Magnetic moments of NbCoAs (Pnma)

The starting structure is Materials Project mp-1101967.

Method
VASP relaxed the atoms and the lattice in PBE, with PBE PAW potentials (Co, As, Nb_pv), a 520 eV cutoff, Gaussian smearing of 0.1 eV and 4×7×4 k-points along the computed cell's own vectors. The spins are collinear and spin–orbit coupling is left out, so no moment has an orbital part. An atom's moment is the part within a sphere round it, so the atoms' moments needn't add up to the cell's.

Computing times, on virtual CPUs of a shared Intel Xeon server
Method | k-points | Work | Runs | Total CPU time
PBE (VASP) | 4×7×4 | 1 cell of 12 atoms, relaxed | 6 | 5.5 h
A total includes any relaxation, mostly from another method's geometry, and further runs for band edges, spin states, other properties or references, whose cells and meshes can differ.

The PBE formation energy is against the pure elements, each relaxed by the same method, and has no fitted corrections. In a test on known compounds, such values lay typically 0.05 eV per atom from measured enthalpies, and over 0.18 in one case of ten. It doesn't show whether the crystal is stable against other compounds.

Results
Property | Method and value
Net spin moment of the 12-atom cell | PBE gives 0.00 μB
Formation energy | PBE gives −0.518 eV/atom
Volume | PBE gives 14.19 Å³ per atom

In PBE the state given has no atom with a moment of 0.1 μB or more, and no gap or one of under 0.1 eV. Its spins started with sizes of 2.5 μB on Co. The crystal was first relaxed from a start with parallel spins, and two other patterns of signs were then tried at that geometry. Both ended with much the same moments as the first. An order that wasn't tried may lie lower. The relaxation kept the symmetry of the atoms and their starting spins. Any distortions of under 0.02 Å were then averaged out.

Structure
The crystal is orthorhombic (Pnma). Its 12-atom cell in fractional coordinates:
a, b, c = 6.315, 3.761, 7.167 Å; α, β, γ = 90°, 90°, 90°
Co 0.1502 0.25 0.5632
Co 0.6502 0.25 0.9368
Co 0.8498 0.75 0.4368
Co 0.3498 0.75 0.0632
As 0.2792 0.25 0.8786
As 0.7792 0.25 0.6214
As 0.7208 0.75 0.1214
As 0.2208 0.75 0.3786
Nb 0.0242 0.25 0.1718
Nb 0.5242 0.25 0.3282
Nb 0.9758 0.75 0.8282
Nb 0.4758 0.75 0.6718

Spin moments in μB, in the same order of atoms:
PBE: 0.00 0.00 0.00 0.00 0.00 0.00 0.00 0.00 0.00 0.00 0.00 0.00